Relaxed structures: Ba2ZnSn

Films of Ba2ZnSn with (010) faces were cut to different thicknesses. Each has the bulk's composition, and bare surfaces. Indices refer to the conventional cell of the ordered crystal (P21/m). The in-plane lattice was held at the bulk's, and all atoms relaxed.

Ba2ZnSn (P21/m), relaxed in PBEsol:
{"group": "P2_1/m", "cell": {"a": 6.943, "b": 4.808, "c": 9.161, "beta": 109.61}, "sites": [["Ba", "2e", 0.2059, 0.75, 0.4147], ["Ba", "2e", 0.2197, 0.75, 0.9389], ["Sn", "2e", 0.3603, 0.25, 0.7121], ["Zn", "2e", 0.3877, 0.25, 0.2238]]}

The (010) surface of Ba2ZnSn (P21/m), 7.2 Å film, relaxed in r2SCAN:
12
Lattice="9.4893 0.0258 0 -2.3913 6.6571 0 0 0 17.8077" pbc="T T F"
Ba 3.455 1.398 6.425
Ba 8.364 1.518 6.46
Sn 1.194 4.069 6.48
Zn 5.922 4.371 6.851
Sn 5.879 2.281 8.904
Zn 1.198 2.559 8.904
Ba -1.07 5.138 8.904
Ba 3.446 5.272 8.904
Zn 5.922 4.371 10.957
Ba 8.364 1.518 11.348
Sn 1.194 4.069 11.327
Ba 3.455 1.398 11.382

The (010) surface of Ba2ZnSn (P21/m), 7.2 Å film, relaxed in PBEsol:
12
Lattice="9.1611 -0.0035 0 -2.3288 6.5409 0 0 0 17.8077" pbc="T T F"
Ba 3.34 1.35 6.434
Ba 8.05 1.458 6.473
Sn 1.154 4.035 6.496
Zn 5.699 4.24 6.781
Sn 5.656 2.209 8.904
Zn 1.145 2.497 8.904
Ba -1.081 5.064 8.904
Ba 3.364 5.178 8.904
Zn 5.699 4.24 11.027
Ba 8.05 1.458 11.334
Sn 1.154 4.035 11.312
Ba 3.34 1.35 11.374

The (010) surface of Ba2ZnSn (P21/m), 9.6 Å film, relaxed in r2SCAN:
16
Lattice="9.4893 0.0258 0 -2.3913 6.6571 0 0 0 20.2115" pbc="T T F"
Ba 8.371 1.629 6.374
Ba 3.327 1.403 6.453
Sn 1.097 4.257 6.626
Zn 6.055 4.621 6.868
Sn 5.859 2.444 8.678
Zn 1.188 2.556 8.838
Ba 3.53 5.274 8.929
Ba -1.157 5.245 9.122
Ba 8.255 1.438 11.09
Ba 3.568 1.409 11.283
Zn 5.91 4.127 11.374
Sn 1.239 4.239 11.533
Zn 1.043 2.062 13.343
Sn 6.001 2.426 13.585
Ba -1.273 5.054 13.837
Ba 3.771 5.28 13.759

The (010) surface of Ba2ZnSn (P21/m), 9.6 Å film, relaxed in PBEsol:
16
Lattice="9.1611 -0.0035 0 -2.3288 6.5409 0 0 0 20.2115" pbc="T T F"
Ba 8.057 1.654 6.413
Ba 3.214 1.441 6.498
Sn 1.079 4.272 6.608
Zn 5.825 4.599 6.788
Sn 5.648 2.429 8.777
Zn 1.126 2.572 8.889
Ba 3.419 5.226 8.936
Ba -1.148 5.197 9.082
Ba 7.981 1.34 11.13
Ba 3.413 1.311 11.275
Zn 5.706 3.966 11.323
Sn 1.185 4.108 11.434
Zn 1.008 1.939 13.424
Sn 5.753 2.266 13.604
Ba 3.618 5.097 13.713
Ba -1.225 4.884 13.798

The (010) surface of Ba2ZnSn (P21/m), 12.0 Å film, relaxed in r2SCAN:
20
Lattice="9.4893 0.0258 0 -2.3913 6.6571 0 0 0 22.6153" pbc="T T F"
Ba 3.385 1.357 6.447
Ba 8.403 1.56 6.379
Sn 1.168 4.166 6.549
Zn 5.969 4.454 6.787
Sn 5.909 2.335 8.78
Zn 1.168 2.501 8.827
Ba 3.543 5.252 8.887
Ba -1.172 5.167 8.952
Ba 3.501 1.432 11.308
Ba 8.353 1.471 11.308
Sn 1.217 4.109 11.308
Zn 5.897 4.096 11.308
Ba -1.172 5.167 13.663
Ba 3.543 5.252 13.729
Sn 5.909 2.335 13.836
Zn 1.168 2.501 13.788
Zn 5.969 4.454 15.829
Sn 1.168 4.166 16.066
Ba 3.385 1.357 16.168
Ba 8.403 1.56 16.236

The (010) surface of Ba2ZnSn (P21/m), 12.0 Å film, relaxed in PBEsol:
20
Lattice="9.1611 -0.0035 0 -2.3288 6.5409 0 0 0 22.6153" pbc="T T F"
Ba 8.083 1.491 6.409
Ba 3.266 1.337 6.468
Sn 1.092 4.13 6.583
Zn 5.795 4.347 6.747
Sn 5.684 2.258 8.805
Zn 1.114 2.452 8.847
Ba 3.462 5.155 8.903
Ba -1.168 5.103 8.998
Ba 3.36 1.341 11.308
Ba 8.044 1.412 11.308
Zn 5.64 3.93 11.308
Sn 1.198 4.035 11.308
Ba -1.168 5.103 13.618
Ba 3.462 5.155 13.713
Sn 5.684 2.258 13.811
Zn 1.114 2.452 13.768
Zn 5.795 4.347 15.868
Sn 1.092 4.13 16.032
Ba 3.266 1.337 16.147
Ba 8.083 1.491 16.207

The (010) surface of Ba2ZnSn (P21/m), 14.4 Å film, relaxed in r2SCAN:
24
Lattice="9.4893 0.0258 0 -2.3913 6.6571 0 0 0 25.0192" pbc="T T F"
Ba 8.398 1.684 6.382
Ba 3.393 1.468 6.454
Sn 1.187 4.284 6.564
Zn 5.937 4.605 6.813
Sn 5.903 2.457 8.776
Zn 1.178 2.623 8.819
Ba 3.533 5.365 8.942
Ba -1.169 5.267 8.964
Ba 8.383 1.517 11.213
Ba 3.456 1.477 11.257
Zn 5.927 4.162 11.272
Sn 1.174 4.259 11.385
Sn 5.924 2.424 13.634
Zn 1.171 2.521 13.748
Ba -1.285 5.166 13.806
Ba 3.642 5.206 13.762
Ba 3.565 1.318 16.077
Ba 8.267 1.416 16.055
Zn 5.92 4.06 16.201
Sn 1.195 4.226 16.243
Zn 1.161 2.078 18.206
Sn 5.911 2.399 18.455
Ba -1.3 4.999 18.638
Ba 3.705 5.215 18.565

The (010) surface of Ba2ZnSn (P21/m), 14.4 Å film, relaxed in PBEsol:
24
Lattice="9.1611 -0.0035 0 -2.3288 6.5409 0 0 0 25.0192" pbc="T T F"
Ba 8.087 1.65 6.426
Ba 3.32 1.452 6.492
Sn 1.205 4.24 6.578
Zn 5.643 4.505 6.786
Zn 1.149 2.603 8.843
Sn 5.686 2.406 8.857
Ba -1.153 5.197 8.942
Ba 3.434 5.316 9.007
Ba 8.118 1.441 11.241
Ba 3.283 1.423 11.29
Zn 5.713 4.013 11.264
Sn 1.119 4.216 11.366
Sn 5.714 2.321 13.653
Ba 3.549 5.114 13.729
Zn 1.12 2.525 13.755
Ba -1.286 5.096 13.778
Ba 3.398 1.221 16.012
Ba 7.985 1.34 16.077
Zn 5.683 3.934 16.176
Sn 1.147 4.131 16.162
Zn 1.189 2.032 18.233
Sn 5.627 2.297 18.442
Ba 3.512 5.085 18.527
Ba -1.254 4.887 18.593
